Relaxed structures: GaAlAs2

In strained GaAlAs2, one As atom in 16 (site 4 of 4) was replaced by Si, Ge or Bi. All runs used one cell of 32 atoms, in which the atoms and the lattice normal to the strained plane relaxed.

GaAlAs2 (Cm), under -0.8% of biaxial strain in the (100) plane ({0001} on the underlying hexagonal axes), relaxed in PBEsol (GPAW):
{"group": "Cm", "cell": {"a": 14.927, "b": 3.983, "c": 6.884, "beta": 117.45}, "sites": [["Al", "2a", 0.0001, 0.5, 0.167], ["Al", "2a", 0.2505, 0, 0.5826], ["As", "2a", 0.1862, 0.5, 0.3541], ["As", "2a", 0.187, 0, 0.8527], ["As", "2a", 0.4364, 0, 0.7702], ["As", "2a", 0.4368, 0.5, 0.2696], ["Ga", "2a", 0.0007, 0, 0.6676], ["Ga", "2a", 0.2503, 0.5, 0.0842]]}

Si substituting for As (site 4 of 4) in GaAlAs2 (Cm), under -0.8% of biaxial strain in the (100) plane ({0001} on the underlying hexagonal axes), 1 in 16, relaxed in PBEsol (GPAW):
32
Lattice="-6.8837 3.983 0.0005 -6.8837 -3.983 0.0005 0.0024 -3.983 13.2932" pbc="T T T"
Al -8.03 -1.985 0.004
Al -8.03 1.985 0.004
As -5.734 -1.992 0.849
As -2.295 0 0.834
As -5.734 1.992 0.849
As -9.178 0 0.855
Al -5.723 -1.987 3.309
Ga -9.175 0 3.323
Ga -2.301 0 3.301
Al -5.723 1.987 3.309
As -8.018 -2.003 4.165
As -11.487 0 4.17
As -4.593 0 4.187
As -8.018 2.003 4.165
Al -4.569 -3.983 6.629
Ga -1.191 -2.046 6.63
Ga -8.075 -1.937 6.63
Al -4.585 0 6.663
As -9.155 -3.983 7.485
As -12.631 -1.984 7.489
As -5.747 -1.999 7.489
Si -9.183 0 7.524
Al -2.27 -3.983 9.942
Ga -5.739 -5.969 9.96
Al -9.158 -3.983 9.953
Ga -5.739 -1.997 9.96
As -8.033 -5.971 10.839
As -11.461 -3.983 10.804
As -4.572 -3.983 10.816
As -8.033 -1.995 10.839
Ga -11.47 -3.983 13.274
Ga -4.595 -3.983 13.273

Ge substituting for As (site 4 of 4) in GaAlAs2 (Cm), under -0.8% of biaxial strain in the (100) plane ({0001} on the underlying hexagonal axes), 1 in 16, relaxed in PBEsol (GPAW):
32
Lattice="-6.8837 3.983 -0.0007 -6.8837 -3.983 -0.0007 0.0046 -3.983 13.3104" pbc="T T T"
Al -8.028 -1.982 0.007
Al -8.028 1.982 0.007
As -5.733 -1.993 0.848
As -2.296 0 0.829
As -5.733 1.993 0.848
As -9.179 0 0.859
Al -5.723 -1.986 3.308
Ga -9.176 0 3.329
Ga -2.302 0 3.296
Al -5.723 1.986 3.308
As -8.017 -2.006 4.16
As -11.49 0 4.166
As -4.592 0 4.187
As -8.017 2.006 4.16
Al -4.592 -3.983 6.623
Ga -8.064 -1.953 6.624
Ga -1.181 -2.03 6.625
Al -4.582 0 6.663
As -9.157 -3.983 7.495
As -12.629 -1.988 7.499
As -5.745 -1.995 7.5
Ge -9.187 0 7.549
Ga -5.735 -5.969 9.975
Al -9.157 -3.983 9.966
Al -2.264 -3.983 9.991
Ga -5.735 -1.997 9.975
As -11.458 -3.983 10.816
As -4.573 -3.983 10.832
As -8.027 -5.964 10.857
As -8.027 -2.002 10.857
Ga -11.466 -3.983 13.29
Ga -4.596 -3.983 13.291

Bi substituting for As (site 4 of 4) in GaAlAs2 (Cm), under -0.8% of biaxial strain in the (100) plane ({0001} on the underlying hexagonal axes), 1 in 16, relaxed in PBEsol (GPAW):
32
Lattice="-6.8837 3.983 -0.0014 -6.8837 -3.983 -0.0014 0.0061 -3.983 13.379" pbc="T T T"
Al -8.024 -1.969 0.028
Al -8.024 1.969 0.028
As -2.299 0 0.809
As -5.729 -2.001 0.851
As -9.184 0 0.888
As -5.729 2.001 0.851
Al -5.724 -1.985 3.308
Ga -2.304 0 3.283
Al -5.724 1.985 3.308
Ga -9.187 0 3.37
As -8.016 -2.012 4.145
As -8.016 2.012 4.145
As -11.507 0 4.164
As -4.591 0 4.186
Al -4.737 -3.983 6.617
Ga -7.983 -2.07 6.609
Ga -1.099 -1.913 6.61
Al -4.576 0 6.664
As -9.169 -3.983 7.528
As -12.616 -2.005 7.53
As -5.733 -1.978 7.531
Bi -9.204 0 7.607
Ga -5.731 -5.973 10.017
Al -9.16 -3.983 10.006
Ga -5.731 -1.993 10.017
Al -2.258 -3.983 10.266
As -8.006 -5.929 10.944
As -11.454 -3.983 10.863
As -4.601 -3.983 10.911
As -8.006 -2.037 10.944
Ga -11.456 -3.983 13.349
Ga -4.611 -3.983 13.371
